Relaxed structures: NiMn

A uniaxial stress strained NiMn along [111]. Positive strain is tensile. The atoms and the rest of the lattice relaxed, so that the only stress is the imposed one.

NiMn (Pm-3m), +1.5% uniaxial strain along [111], spin-polarized, relaxed in r2SCAN (our DFT code):
{"group": "R-3m", "cell": {"a": 4.122, "c": 5.138}, "sites": [["Mn", "3a", 0, 0, 0], ["Ni", "3b", 0, 0, 0.5]]}

NiMn (Pm-3m), +1.5% uniaxial strain along [111], spin-polarized, relaxed in PBEsol (our DFT code):
{"group": "R-3m", "cell": {"a": 4.043, "c": 5.043}, "sites": [["Mn", "3a", 0, 0, 0], ["Ni", "3b", 0, 0, 0.5]]}

NiMn (Pm-3m), +1.5% uniaxial strain along [111], spin-polarized, relaxed in r2SCAN-L (VASP):
{"group": "R-3m", "cell": {"a": 4.113, "c": 5.128}, "sites": [["Mn", "3a", 0, 0, 0], ["Ni", "3b", 0, 0, 0.5]]}

NiMn (Pm-3m), +1.5% uniaxial strain along [111], spin-polarized, relaxed in r2SCAN+rVV10 (our DFT code):
{"group": "R-3m", "cell": {"a": 4.106, "c": 5.117}, "sites": [["Mn", "3a", 0, 0, 0], ["Ni", "3b", 0, 0, 0.5]]}

NiMn (Pm-3m), +1.5% uniaxial strain along [111], spin-polarized, relaxed in HSE06 (our DFT code):
{"group": "R-3m", "cell": {"a": 4.173, "c": 5.203}, "sites": [["Mn", "3a", 0, 0, 0], ["Ni", "3b", 0, 0, 0.5]]}

NiMn (Pm-3m), +1.5% uniaxial strain along [111], spin-polarized, relaxed in HISS (our DFT code):
{"group": "R-3m", "cell": {"a": 4.179, "c": 5.209}, "sites": [["Mn", "3a", 0, 0, 0], ["Ni", "3b", 0, 0, 0.5]]}

NiMn (Pm-3m), +1.5% uniaxial strain along [111], spin-polarized, relaxed in LDA (CP2K):
{"group": "R-3m", "cell": {"a": 3.993, "c": 4.982}, "sites": [["Mn", "3a", 0, 0, 0], ["Ni", "3b", 0, 0, 0.5]]}

NiMn (Pm-3m), +3% uniaxial strain along [111], spin-polarized, relaxed in r2SCAN (our DFT code):
{"group": "R-3m", "cell": {"a": 4.111, "c": 5.214}, "sites": [["Mn", "3a", 0, 0, 0], ["Ni", "3b", 0, 0, 0.5]]}

NiMn (Pm-3m), +3% uniaxial strain along [111], spin-polarized, relaxed in PBEsol (our DFT code):
{"group": "R-3m", "cell": {"a": 4.03, "c": 5.118}, "sites": [["Mn", "3a", 0, 0, 0], ["Ni", "3b", 0, 0, 0.5]]}

NiMn (Pm-3m), +3% uniaxial strain along [111], spin-polarized, relaxed in r2SCAN-L (VASP):
{"group": "R-3m", "cell": {"a": 4.1, "c": 5.204}, "sites": [["Mn", "3a", 0, 0, 0], ["Ni", "3b", 0, 0, 0.5]]}

NiMn (Pm-3m), +3% uniaxial strain along [111], spin-polarized, relaxed in r2SCAN+rVV10 (our DFT code):
{"group": "R-3m", "cell": {"a": 4.095, "c": 5.193}, "sites": [["Mn", "3a", 0, 0, 0], ["Ni", "3b", 0, 0, 0.5]]}

NiMn (Pm-3m), +3% uniaxial strain along [111], spin-polarized, relaxed in HSE06 (our DFT code):
{"group": "R-3m", "cell": {"a": 4.165, "c": 5.28}, "sites": [["Mn", "3a", 0, 0, 0], ["Ni", "3b", 0, 0, 0.5]]}

NiMn (Pm-3m), +3% uniaxial strain along [111], spin-polarized, relaxed in HISS (our DFT code):
{"group": "R-3m", "cell": {"a": 4.171, "c": 5.286}, "sites": [["Mn", "3a", 0, 0, 0], ["Ni", "3b", 0, 0, 0.5]]}

NiMn (Pm-3m), +3% uniaxial strain along [111], spin-polarized, relaxed in LDA (CP2K):
{"group": "R-3m", "cell": {"a": 3.978, "c": 5.056}, "sites": [["Mn", "3a", 0, 0, 0], ["Ni", "3b", 0, 0, 0.5]]}

NiMn (Pm-3m), +4.5% uniaxial strain along [111], spin-polarized, relaxed in r2SCAN (our DFT code):
{"group": "R-3m", "cell": {"a": 4.1, "c": 5.29}, "sites": [["Mn", "3a", 0, 0, 0], ["Ni", "3b", 0, 0, 0.5]]}

NiMn (Pm-3m), +4.5% uniaxial strain along [111], spin-polarized, relaxed in PBEsol (our DFT code):
{"group": "R-3m", "cell": {"a": 4.017, "c": 5.192}, "sites": [["Mn", "3a", 0, 0, 0], ["Ni", "3b", 0, 0, 0.5]]}

NiMn (Pm-3m), +4.5% uniaxial strain along [111], spin-polarized, relaxed in AM05 (VASP):
{"group": "R-3m", "cell": {"a": 4.015, "c": 5.188}, "sites": [["Mn", "3a", 0, 0, 0], ["Ni", "3b", 0, 0, 0.5]]}

NiMn (Pm-3m), +4.5% uniaxial strain along [111], spin-polarized, relaxed in r2SCAN-L (VASP):
{"group": "R-3m", "cell": {"a": 4.086, "c": 5.28}, "sites": [["Mn", "3a", 0, 0, 0], ["Ni", "3b", 0, 0, 0.5]]}

NiMn (Pm-3m), +4.5% uniaxial strain along [111], spin-polarized, relaxed in r2SCAN+rVV10 (our DFT code):
{"group": "R-3m", "cell": {"a": 4.083, "c": 5.269}, "sites": [["Mn", "3a", 0, 0, 0], ["Ni", "3b", 0, 0, 0.5]]}

NiMn (Pm-3m), +4.5% uniaxial strain along [111], spin-polarized, relaxed in HSE06 (our DFT code):
{"group": "R-3m", "cell": {"a": 4.158, "c": 5.357}, "sites": [["Mn", "3a", 0, 0, 0], ["Ni", "3b", 0, 0, 0.5]]}

NiMn (Pm-3m), +4.5% uniaxial strain along [111], spin-polarized, relaxed in HISS (our DFT code):
{"group": "R-3m", "cell": {"a": 4.165, "c": 5.363}, "sites": [["Mn", "3a", 0, 0, 0], ["Ni", "3b", 0, 0, 0.5]]}

NiMn (Pm-3m), +4.5% uniaxial strain along [111], other dimensions held, spin-polarized, relaxed in r2SCAN (our DFT code):
{"group": "R-3m", "cell": {"a": 4.133, "c": 5.29}, "sites": [["Mn", "3a", 0, 0, 0], ["Ni", "3b", 0, 0, 0.5]]}

NiMn (Pm-3m), +4.5% uniaxial strain along [111], other dimensions held, spin-polarized, relaxed in PBEsol (our DFT code):
{"group": "R-3m", "cell": {"a": 4.057, "c": 5.192}, "sites": [["Mn", "3a", 0, 0, 0], ["Ni", "3b", 0, 0, 0.5]]}

NiMn (Pm-3m), +4.5% uniaxial strain along [111], other dimensions held, spin-polarized, relaxed in r2SCAN-L (VASP):
{"group": "R-3m", "cell": {"a": 4.125, "c": 5.28}, "sites": [["Mn", "3a", 0, 0, 0], ["Ni", "3b", 0, 0, 0.5]]}

NiMn (Pm-3m), +4.5% uniaxial strain along [111], other dimensions held, spin-polarized, relaxed in r2SCAN+rVV10 (our DFT code):
{"group": "R-3m", "cell": {"a": 4.117, "c": 5.269}, "sites": [["Mn", "3a", 0, 0, 0], ["Ni", "3b", 0, 0, 0.5]]}

NiMn (Pm-3m), +4.5% uniaxial strain along [111], other dimensions held, spin-polarized, relaxed in HSE06 (our DFT code):
{"group": "R-3m", "cell": {"a": 4.186, "c": 5.357}, "sites": [["Mn", "3a", 0, 0, 0], ["Ni", "3b", 0, 0, 0.5]]}

NiMn (Pm-3m), +4.5% uniaxial strain along [111], other dimensions held, spin-polarized, relaxed in HISS (our DFT code):
{"group": "R-3m", "cell": {"a": 4.191, "c": 5.363}, "sites": [["Mn", "3a", 0, 0, 0], ["Ni", "3b", 0, 0, 0.5]]}

NiMn (Pm-3m), +4.5% uniaxial strain along [111], other dimensions held, spin-polarized, relaxed in LDA (CP2K):
{"group": "R-3m", "cell": {"a": 4.008, "c": 5.13}, "sites": [["Mn", "3a", 0, 0, 0], ["Ni", "3b", 0, 0, 0.5]]}
